Crystal record: Pb6SeSTe4 (Cmmm)

This crystal was modelled from Pb3SeTe2 (I4/mmm; itself made from PbTe by substitution) by replacing 50% of the Se by S in an ordered pattern.

How was it computed?
Our DFT code relaxed the cell in PBEsol, with our DFT code's soft PAW datasets, plane waves to 420 eV, Gaussian smearing of 0.02 eV. That geometry also served for the hybrid PBE0@PBE (GPAW). A copy was also relaxed with the machine-learned potential MACE-MPA-0.

Computing times, on virtual CPUs of a shared Intel Xeon (Granite Rapids) server
Method | k-points | One run
PBEsol (our DFT code) | 4×4×4 | 2.1 min on 1 CPU
TPSS (VASP) | 4×4×4 | not given
PBE0@PBE (GPAW) | 2×2×2 | not given
MACE-MPA-0 | n/a | under 1 s on 1 CPU
One run is the wall time to compute the 12-atom cell from scratch, at fixed geometry with those k-points, plus any analysis of its bands, orbitals and charges, which differs between methods.

A machine-learned potential finds that this structure, once disturbed, distorts and gains at least 9 meV per atom. Spin-orbit coupling is left out of the properties listed below, though the crystal holds Pb and Te. The formation energy's elemental references include the S8 molecule.

Where are the atoms?
The crystal is orthorhombic (Cmmm). Its primitive cell in fractional coordinates:
a, b, c = 6.323, 6.324, 9.935 Å; α, β, γ = 90°, 108.56°, 90°
S 0 0 0
Se 0.5 0.5 0
Te 0.8317 0.5 0.6635
Te 0.33 0 0.66
Te 0.67 0 0.34
Te 0.1683 0.5 0.3365
Pb 0.5 0 0
Pb 0 0.5 0
Pb 0.6608 0.5 0.3216
Pb 0.1548 0 0.3095
Pb 0.8452 0 0.6905
Pb 0.3392 0.5 0.6784

What is known of its stability?
The polar vibrations of monochalcogenides of Ge, Sn or Pb are sensitive to the pseudopotential, the basis and, with a narrow gap or none, the k-mesh. Under one functional, two programs can differ on them by tens of cm⁻¹, and even on whether the cell is stable, so a difference between methods needn't come from the functional. At 0 K, PBEsol finds it unstable, with imaginary vibration at the zone centre (down to 75i cm⁻¹).

What does the calculation predict?
Band gap (eV): PBEsol gives 0.19, PBE0@PBE gives 1.21
Formation energy (eV/atom): PBEsol gives −0.396, MACE-MPA-0 gives −0.442
Volume per atom (Å³): PBEsol gives 31.38, MACE-MPA-0 gives 33.29
Bulk modulus (GPa): PBEsol gives 47, MACE-MPA-0 gives 39

The PBEsol gap is so narrow that the bands may be crossed or inverted. The tight-binding model GFN1-xTB disagrees on the bulk modulus, giving 97 GPa.